Relaxed structures: ScNiSn

In ScNiSn, one Ni atom in 8 was replaced by Pt or Au. All runs used one cell of 24 atoms, in which the atoms and the lattice relaxed.

ScNiSn (F-43m), relaxed in PBEsol (VASP):
{"group": "F-43m", "cell": {"a": 6.089}, "sites": [["Ni", "4d", 0.25, 0.25, 0.75], ["Sc", "4a", 0, 0, 0], ["Sn", "4b", 0, 0, 0.5]]}

ScNiSn (F-43m), relaxed in SG4 (VASP):
{"group": "F-43m", "cell": {"a": 6.095}, "sites": [["Ni", "4d", 0.25, 0.25, 0.75], ["Sc", "4a", 0, 0, 0], ["Sn", "4b", 0, 0, 0.5]]}

Pt substituting for Ni in ScNiSn (F-43m), 1 in 8, relaxed in r2SCAN (VASP):
{"group": "F-43m", "cell": {"a": 12.342}, "sites": [["Ni", "4c", 0.25, 0.25, 0.25], ["Ni", "24f", 0, 0, 0.2497], ["Pt", "4d", 0.25, 0.25, 0.75], ["Sc", "16e", 0.1224, 0.1224, 0.6224], ["Sc", "16e", 0.128, 0.128, 0.128], ["Sn", "16e", 0.1191, 0.1191, 0.8809], ["Sn", "16e", 0.1244, 0.1244, 0.3756]]}

Pt substituting for Ni in ScNiSn (F-43m), 1 in 8, relaxed in PBEsol (VASP):
{"group": "F-43m", "cell": {"a": 12.244}, "sites": [["Ni", "4c", 0.25, 0.25, 0.25], ["Ni", "24f", 0, 0, 0.2499], ["Pt", "4d", 0.25, 0.25, 0.75], ["Sc", "16e", 0.1223, 0.1223, 0.6223], ["Sc", "16e", 0.1279, 0.1279, 0.1279], ["Sn", "16e", 0.1192, 0.1192, 0.8808], ["Sn", "16e", 0.1246, 0.1246, 0.3754]]}

Pt substituting for Ni in ScNiSn (F-43m), 1 in 8, relaxed in SG4 (VASP):
{"group": "F-43m", "cell": {"a": 12.252}, "sites": [["Ni", "4c", 0.25, 0.25, 0.25], ["Ni", "24f", 0, 0, 0.2499], ["Pt", "4d", 0.25, 0.25, 0.75], ["Sc", "16e", 0.1224, 0.1224, 0.6224], ["Sc", "16e", 0.1277, 0.1277, 0.1277], ["Sn", "16e", 0.1195, 0.1195, 0.8805], ["Sn", "16e", 0.1246, 0.1246, 0.3754]]}

Au substituting for Ni in ScNiSn (F-43m), 1 in 8, relaxed in r2SCAN (VASP):
{"group": "F-43m", "cell": {"a": 12.366}, "sites": [["Au", "4d", 0.25, 0.25, 0.75], ["Ni", "4c", 0.25, 0.25, 0.25], ["Ni", "24f", 0, 0, 0.2501], ["Sc", "16e", 0.1202, 0.1202, 0.6202], ["Sc", "16e", 0.1283, 0.1283, 0.1283], ["Sn", "16e", 0.1179, 0.1179, 0.8821], ["Sn", "16e", 0.125, 0.125, 0.375]]}

Au substituting for Ni in ScNiSn (F-43m), 1 in 8, relaxed in PBEsol (VASP):
{"group": "F-43m", "cell": {"a": 12.265}, "sites": [["Au", "4d", 0.25, 0.25, 0.75], ["Ni", "4c", 0.25, 0.25, 0.25], ["Ni", "24f", 0, 0, 0.2503], ["Sc", "16e", 0.1201, 0.1201, 0.6201], ["Sc", "16e", 0.1282, 0.1282, 0.1282], ["Sn", "16e", 0.118, 0.118, 0.882], ["Sn", "16e", 0.1251, 0.1251, 0.3749]]}

Au substituting for Ni in ScNiSn (F-43m), 1 in 8, relaxed in SG4 (VASP):
{"group": "F-43m", "cell": {"a": 12.277}, "sites": [["Au", "4d", 0.25, 0.25, 0.75], ["Ni", "4c", 0.25, 0.25, 0.25], ["Ni", "24f", 0, 0, 0.2502], ["Sc", "16e", 0.1203, 0.1203, 0.6203], ["Sc", "16e", 0.1281, 0.1281, 0.1281], ["Sn", "16e", 0.1182, 0.1182, 0.8818], ["Sn", "16e", 0.1251, 0.1251, 0.3749]]}
